Computed properties of Ir3Ni2 (R-3m)

Ir3Ni2 was derived from Ir3Cu2 (R-3m) by replacing Cu by Ni.

How was it computed?
The geometry is from r2SCAN (VASP, 500 eV cutoff) under symmetry constraints. Values from PBEsol (VASP) and the machine-learned potential PET-OMat-S follow a separate relaxation.

Computing times, on virtual CPUs of a shared Intel Xeon server
Method | k-points | One run
r2SCAN (VASP) | 17×17×17 | not given
PBEsol (VASP) | 17×17×17 | not given
PET-OMat-S | n/a | under 1 s on 1 CPU
PBEsol+DMFT (w2dynamics) | 14×14×14 | 12 min on 8 CPUs
One run is the wall time to compute the 5-atom cell from scratch, at fixed geometry with those k-points, plus any analysis of its bands, orbitals and charges, which differs between methods. DMFT's k-points and times are for primitive cells, which can have fewer atoms, and one run covers its bands and all the iterations of its loop.

r2SCAN tends to overstate a metal's moments. The density of states is a broadened average over interpolated bands, and can be 20% or more from the value at the Fermi level itself. The spins were started parallel, and another order may lie lower.

Where are the atoms?
{"space_group": "R-3m (No. 166, hexagonal axes)", "abc_angstrom": [2.675, 2.675, 31.578], "angles": [90, 90, 120], "sites": [["Ni", "6c", 0, 0, 0.399], ["Ir", "3a", 0, 0, 0], ["Ir", "6c", 0, 0, 0.2021]]}

What is known of its stability?
At 0 K, PET-OMat-S finds no imaginary vibration in a supercell of 80 atoms. In r2SCAN it is unstable against its elements.

What does the calculation predict?
Property | r2SCAN | PBEsol | PET-OMat-S
Formation energy (eV/atom) | 0.028 | 0.031 | 0.025
Spin moment per atom (μB) | 0.30 | 0.09 | n/a
Volume per atom (Å³) | 13.05 | 12.81 | 13.24
Bulk modulus (GPa) | n/a | n/a | 272
Density of states at E_F (states/eV per atom) | 1.13 | 1.43 | n/a

It has no band gap in r2SCAN, and the states at the Fermi level are mainly Ni d and Ir d. In Quantum ESPRESSO, PBEsol gives a spin moment per atom of 0.14 μB (while in VASP it gives 0.09 μB). Dynamical mean-field theory (PBEsol+DMFT in w2dynamics; U = 8.5 eV and J = 0.93 eV on Ni d) describes the paramagnet at 600 K. Such results depend on U and J. The paramagnet is a Fermi liquid. It has a mass enhancement of 1.4 and no large unscreened d moment.